Relaxed structures: HfTi2Al2

The outermost plane of Al on both faces of a (100) film of HfTi2Al2 was replaced by Mg, Ga or In. The film has 10 atoms in its cell. They relaxed, at the in-plane lattice that an earlier step gave it.

A (100) film of HfTi2Al2, about 7 Å thick (on the ordered crystal's own axes), relaxed in PBEsol (our DFT code):
10
Lattice="7.3734 0 0 0 3.1702 0 0 0 19.278" pbc="T T F"
Ti 5.947 1.585 6.608
Al 0.88 0 6.773
Hf 3.774 0 7.88
Al 6.508 0 8.708
Ti 1.323 1.585 9.038
Ti 5.01 1.585 10.24
Al 2.822 0 10.57
Hf 0.087 0 11.398
Al 4.567 0 12.505
Ti 2.261 1.585 12.67

A (100) film of HfTi2Al2, about 7 Å thick (on the ordered crystal's own axes), relaxed in r2SCAN (VASP):
10
Lattice="7.3734 0 0 0 3.1702 0 0 0 19.278" pbc="T T F"
Ti 5.964 1.585 6.569
Al 0.882 0 6.762
Hf 3.774 0 7.862
Al 6.502 0 8.697
Ti 1.312 1.585 9.038
Ti 4.998 1.585 10.24
Al 2.815 0 10.581
Hf 0.087 0 11.416
Al 4.569 0 12.516
Ti 2.277 1.585 12.709

A (100) film of HfTi2Al2, about 7 Å thick (on the ordered crystal's own axes), with Mg for the outermost Al, spin-polarized, relaxed in PBEsol (our DFT code):
10
Lattice="7.3734 0 0 0 3.1702 0 0 0 19.0634" pbc="T T F"
Mg 1.004 0 6.34
Ti 5.728 1.585 6.459
Hf 3.769 0 7.872
Al 6.564 0 8.471
Ti 1.368 1.585 8.97
Ti 5.055 1.585 10.093
Al 2.878 0 10.592
Hf 0.082 0 11.191
Ti 2.041 1.585 12.605
Mg 4.691 0 12.723

A (100) film of HfTi2Al2, about 7 Å thick (on the ordered crystal's own axes), with Mg for the outermost Al, spin-polarized, relaxed in r2SCAN (VASP) (doubtful):
10
Lattice="7.3734 0 0 0 3.1702 0 0 0 19.0634" pbc="T T F"
Mg 1.004 0 6.318
Ti 5.749 1.585 6.414
Hf 3.761 0 7.861
Al 6.556 0 8.459
Ti 1.364 1.585 8.967
Ti 5.05 1.585 10.097
Al 2.869 0 10.604
Hf 0.075 0 11.202
Ti 2.062 1.585 12.649
Mg 4.69 0 12.745

A (100) film of HfTi2Al2, about 7 Å thick (on the ordered crystal's own axes), with Ga for the outermost Al, relaxed in PBEsol (our DFT code):
10
Lattice="7.3734 0 0 0 3.1702 0 0 0 19.0634" pbc="T T F"
Ti 6.003 1.585 6.534
Ga 0.868 0 6.73
Hf 3.77 0 7.733
Al 6.492 0 8.637
Ti 1.3 1.585 8.939
Ti 4.987 1.585 10.124
Al 2.806 0 10.426
Hf 0.083 0 11.33
Ga 4.555 0 12.333
Ti 2.316 1.585 12.53

A (100) film of HfTi2Al2, about 7 Å thick (on the ordered crystal's own axes), with Ga for the outermost Al, relaxed in r2SCAN (VASP):
10
Lattice="7.3734 0 0 0 3.1702 0 0 0 19.0634" pbc="T T F"
Ti 6.017 1.585 6.499
Ga 0.876 0 6.715
Hf 3.767 0 7.712
Al 6.487 0 8.625
Ti 1.287 1.585 8.945
Ti 4.973 1.585 10.118
Al 2.8 0 10.439
Hf 0.08 0 11.351
Ga 4.562 0 12.349
Ti 2.331 1.585 12.564

A (100) film of HfTi2Al2, about 7 Å thick (on the ordered crystal's own axes), with In for the outermost Al, relaxed in PBEsol (our DFT code):
10
Lattice="7.3734 0 0 0 3.1702 0 0 0 19.0634" pbc="T T F"
In 0.986 0 6.45
Ti 5.865 1.585 6.485
Hf 3.79 0 7.784
Al 6.512 0 8.567
Ti 1.281 1.585 9.011
Ti 4.968 1.585 10.052
Al 2.826 0 10.496
Hf 0.103 0 11.279
In 4.673 0 12.614
Ti 2.178 1.585 12.579

A (100) film of HfTi2Al2, about 7 Å thick (on the ordered crystal's own axes), with In for the outermost Al, relaxed in r2SCAN (VASP):
10
Lattice="7.3734 0 0 0 3.1702 0 0 0 19.0634" pbc="T T F"
In 0.991 0 6.418
Ti 5.87 1.585 6.448
Hf 3.785 0 7.769
Al 6.509 0 8.553
Ti 1.279 1.585 9.006
Ti 4.966 1.585 10.057
Al 2.822 0 10.511
Hf 0.098 0 11.295
In 4.678 0 12.645
Ti 2.183 1.585 12.616
